Mg2SrBr6 (P-62m)

Mg2SrBr6 was modelled from Ba2SrBr6 (P-62m) by replacing Ba by Mg.

Method
Our DFT code relaxed the cell in r2SCAN, with our DFT code's soft PAW datasets, plane waves to 540 eV, Gaussian smearing of 0.02 eV. That geometry also served for the hybrid HSE06 (our DFT code). A copy was also relaxed with PBEsol (our DFT code) and the machine-learned potential PET-MAD-S 1.6.

Computing times, on virtual CPUs of a shared AMD EPYC server
Method | k-points | One run
r2SCAN (our DFT code) | 4×4×6 | 40 s on 1 CPU
PBEsol (our DFT code) | 4×4×6 | 30 s on 1 CPU
LAK (VASP) | 4×4×6 | not given
PBE0 (VASP) | 2×2×3 | not given
HSE06 (our DFT code) | 2×2×3 | 40 s on 1 CPU
HSE06+BSE (VASP) | 3×3×5 | not given
PET-MAD-S 1.6 | n/a | under 1 s on 1 CPU
One run is the wall time to compute the 9-atom cell from scratch, at fixed geometry with those k-points, plus any analysis of its bands, orbitals and charges, which differs between methods. The time of a method with +BSE in its name includes its semilocal bands and screening, but not the run whose gap it borrows.

The cell's proportions changed by 25% as it relaxed. The formation energy's elemental references include the Br2 molecule.

Structure
Hexagonal, P-62m (No. 189), with a = 7.341 Å, c = 5.288 Å
Br 3f (0, 0.2898, 0), 3g (0, 0.5964, 1/2)
Sr 1b (0, 0, 1/2)
Mg 2c (1/3, 2/3, 0)

Mg has 3 Br at 2.62 Å.

Stability
At 0 K, r2SCAN finds it unstable, with imaginary vibration at the zone centre (down to 176i cm⁻¹).

Properties
Property | r2SCAN | HSE06 | PBEsol | PET-MAD-S 1.6
Band gap (eV) | 2.96 | 3.33 | 2.21 | n/a
Formation energy (eV/atom) | −1.796 | n/a | −1.624 | −1.798
Volume per atom (Å³) | 27.42 | n/a | 25.90 | 27.32
Harmonic-mean electron mass (m_e) | 0.298 | n/a | 0.252 | n/a
Harmonic-mean hole mass (m_e) | n/a | n/a | 0.70 | n/a
Mean electronic permittivity | 3.70 | n/a | 4.35 | n/a
Highest TO phonon at Γ (cm⁻¹) | 241 | n/a | 229 | 237

In r2SCAN the gap is direct; the valence edge is mainly Br p; the conduction edge is mainly Mg s. Excitons were added by the Bethe-Salpeter equation (HSE06+BSE, in VASP), on r2SCAN bands moved rigidly to the gap of HSE06. The equation's k-mesh and limited bands can put its refractive index 5% off, or 10% near the absorption edge. HSE06's gap is often 1 to 3 eV too narrow in a wide-gap crystal, and about 1 eV in a thin film, which puts the excitons too low by as much, and an index up to 15% too high. In HSE06+BSE, the mean refractive index at 589 nm is 2.23.